Relaxed structures: Mo10Ge3Si3

A uniaxial stress strained Mo10Ge3Si3 along [100]. Positive strain is tensile. Indices refer to the conventional cell of the ordered crystal (Fmm2). On the tetragonal axes of the simpler crystal in which Si and Ge aren't told apart, [100] is of the type <001>. The atoms and the rest of the lattice relaxed, so that the only stress is the imposed one.

Mo10Ge3Si3 (Fmm2), relaxed in PBE (GPAW):
{"group": "Fmm2", "cell": {"a": 4.962, "b": 13.812, "c": 13.883}, "sites": [["Ge", "4a", 0, 0, 0.8314], ["Ge", "8b", 0.25, 0.25, 0.2504], ["Mo", "8c", 0, 0.0967, 0.3262], ["Mo", "8c", 0, 0.0975, 0.6711], ["Mo", "8c", 0, 0.1749, 0.0958], ["Mo", "8c", 0, 0.1761, 0.9061], ["Mo", "8d", 0.2489, 0, 0.0013], ["Si", "4a", 0, 0, 0.1676], ["Si", "8c", 0, 0.1663, 0.4995]]}

Mo10Ge3Si3 (Fmm2), -1.2% uniaxial strain along [100], relaxed in PBE (GPAW):
{"group": "Fmm2", "cell": {"a": 4.903, "b": 13.855, "c": 13.925}, "sites": [["Ge", "4a", 0, 0, 0.8313], ["Ge", "8b", 0.25, 0.25, 0.2504], ["Mo", "8c", 0, 0.0965, 0.3261], ["Mo", "8c", 0, 0.0972, 0.6712], ["Mo", "8c", 0, 0.1749, 0.0955], ["Mo", "8c", 0, 0.1761, 0.9063], ["Mo", "8d", 0.249, 0, 0.0013], ["Si", "4a", 0, 0, 0.1677], ["Si", "8c", 0, 0.1665, 0.4995]]}

Mo10Ge3Si3 (Fmm2), -2.4% uniaxial strain along [100], relaxed in PBE (GPAW):
{"group": "Fmm2", "cell": {"a": 4.843, "b": 13.899, "c": 13.968}, "sites": [["Ge", "4a", 0, 0, 0.8312], ["Ge", "8b", 0.25, 0.25, 0.2504], ["Mo", "8c", 0, 0.0963, 0.326], ["Mo", "8c", 0, 0.097, 0.6713], ["Mo", "8c", 0, 0.1749, 0.0953], ["Mo", "8c", 0, 0.176, 0.9065], ["Mo", "8d", 0.2491, 0, 0.0014], ["Si", "4a", 0, 0, 0.1679], ["Si", "8c", 0, 0.1667, 0.4996]]}

Mo10Ge3Si3 (Fmm2), -3.6% uniaxial strain along [100], relaxed in PBE (GPAW):
{"group": "Fmm2", "cell": {"a": 4.784, "b": 13.944, "c": 14.012}, "sites": [["Ge", "4a", 0, 0, 0.831], ["Ge", "8b", 0.25, 0.25, 0.2504], ["Mo", "8c", 0, 0.0961, 0.3258], ["Mo", "8c", 0, 0.0968, 0.6714], ["Mo", "8c", 0, 0.1748, 0.0951], ["Mo", "8c", 0, 0.176, 0.9067], ["Mo", "8d", 0.2491, 0, 0.0014], ["Si", "4a", 0, 0, 0.1681], ["Si", "8c", 0, 0.1669, 0.4996]]}

Mo10Ge3Si3 (Fmm2), -3.6% uniaxial strain along [100], other dimensions held, relaxed in PBE (GPAW):
{"group": "Fmm2", "cell": {"a": 4.784, "b": 13.812, "c": 13.883}, "sites": [["Ge", "4a", 0, 0, 0.831], ["Ge", "8b", 0.25, 0.25, 0.2504], ["Mo", "8c", 0, 0.0964, 0.3258], ["Mo", "8c", 0, 0.0971, 0.6716], ["Mo", "8c", 0, 0.175, 0.0955], ["Mo", "8c", 0, 0.1761, 0.9062], ["Mo", "8d", 0.2492, 0, 0.0013], ["Si", "4a", 0, 0, 0.1682], ["Si", "8c", 0, 0.167, 0.4996]]}
